Crystal record: GePb7C7Sn (P3m1)

GePb7C7Sn was modelled from GeSi7C7Sn (P3m1; itself made from SiC by substitution) by replacing Si by Pb.

Method
Structure relaxed by PBEsol in the program ABINIT. Relaxed separately: the machine-learned potential MACE-MPA-0.

Computing times, on virtual CPUs of a shared server
Method | k-points | One run
PBEsol (ABINIT) | 9×9×1 | 6.2 min on 12 CPUs
r2SCAN (VASP) | 9×9×1 | not given
MACE-MPA-0 | n/a | under 1 s on 1 CPU
One run is the wall time to compute the 16-atom cell from scratch, at fixed geometry with those k-points, plus any analysis of its bands, orbitals and charges, which differs between methods.

A machine-learned potential finds that this structure, once disturbed, distorts and gains at least 32 meV per atom. Relaxed with PBEsol (VASP) in place of PBEsol (ABINIT), this cell has proportions that differ by 3%, so its geometry is uncertain. The density of states is a broadened average over interpolated bands, and can be 20% or more from the value at the Fermi level itself. The orbitals' densities at the program's own Fermi level add up to more than the PBEsol density of states. Two such values in three are over 10% too low, and some by half. The formation energy's elemental references include diamond-cubic C.

Properties
Property | PBEsol | MACE-MPA-0
Formation energy (eV/atom) | 1.308 | 1.219
Volume per atom (Å³) | 19.49 | 19.99
Bulk modulus (GPa) | n/a | 67
Density of states within 0.4 eV of E_F (states/eV per atom) | 0.22 | n/a

It has no band gap in PBEsol, and the states at the Fermi level are mainly C p and Pb p.

Stability
At 0 K, MACE-MPA-0 finds it unstable, with imaginary vibration in a supercell of 64 atoms (down to 57i cm⁻¹). In PBEsol it is unstable against its elements.

Structure
Trigonal, P3m1 (No. 156), with a = 3.706 Å, c = 26.229 Å
C 1c (2/3, 1/3, 0.3859), 1b (1/3, 2/3, 0.1519), 1a (0, 0, 0.2694), 1c (2/3, 1/3, 0.8473), 1b (1/3, 2/3, 0.6197), 1a (0, 0, 0.7283), 1a (0, 0, 0.5029)
Pb 1c (2/3, 1/3, 0.4733), 1b (1/3, 2/3, 0.2397), 1a (0, 0, 0.3564), 1a (0, 0, 0.1210), 1c (2/3, 1/3, 0.9357), 1a (0, 0, 0.8168), 1a (0, 0, 0.5898)
Ge 1a (0, 0, 0.0107)
Sn 1b (1/3, 2/3, 0.7030)